Relaxed structures: TbPtP

Films of TbPtP with (11-20) faces were cut to different thicknesses. Each has the bulk's composition, and bare surfaces. The in-plane lattice was held at the bulk's, and all atoms relaxed.

TbPtP (P-6m2), spin-polarized, relaxed in PBEsol:
{"group": "P-6m2", "cell": {"a": 4.097, "c": 3.813}, "sites": [["P", "1f", "2/3", "1/3", 0.5], ["Pt", "1d", "1/3", "2/3", 0.5], ["Tb", "1a", 0, 0, 0]]}

TbPtP (P-6m2), spin-polarized, relaxed in r2SCAN:
{"group": "P-6m2", "cell": {"a": 4.11, "c": 3.924}, "sites": [["P", "1f", "2/3", "1/3", 0.5], ["Pt", "1d", "1/3", "2/3", 0.5], ["Tb", "1a", 0, 0, 0]]}

The (11-20) surface of TbPtP (P-6m2), 4.1 Å film, spin-polarized, relaxed in PBEsol:
6
Lattice="3.8128 0 0 0 7.097 0 0 0 15.0487" pbc="T T F"
P 1.906 5.898 6.415
Pt 1.906 1.168 6.587
Tb 0 3.579 6.736
Tb 0 0.031 8.312
Pt 1.906 4.717 8.462
P 1.906 2.35 8.633

The (11-20) surface of TbPtP (P-6m2), 4.1 Å film, spin-polarized, relaxed in r2SCAN:
6
Lattice="3.9237 0 0 0 7.1177 0 0 0 15.0487" pbc="T T F"
P 1.962 5.907 6.43
Pt 1.962 1.182 6.562
Tb 0 3.587 6.793
Tb 0 0.028 8.255
Pt 1.962 4.741 8.486
P 1.962 2.348 8.618

The (11-20) surface of TbPtP (P-6m2), 10.2 Å film, spin-polarized, relaxed in PBEsol:
15
Lattice="3.8128 0 0 0 7.097 0 0 0 21.1949" pbc="T T F"
P 1.906 5.762 6.36
Tb 0 3.575 6.64
Pt 1.906 1.018 6.674
Tb 0 0.032 8.534
P 1.906 2.447 8.549
Pt 1.906 4.822 8.563
Pt 1.906 1.241 10.597
Tb 0 3.612 10.597
P 1.906 5.965 10.597
P 1.906 2.447 12.645
Pt 1.906 4.822 12.632
Tb 0 0.032 12.661
Pt 1.906 1.018 14.521
Tb 0 3.575 14.555
P 1.906 5.762 14.835
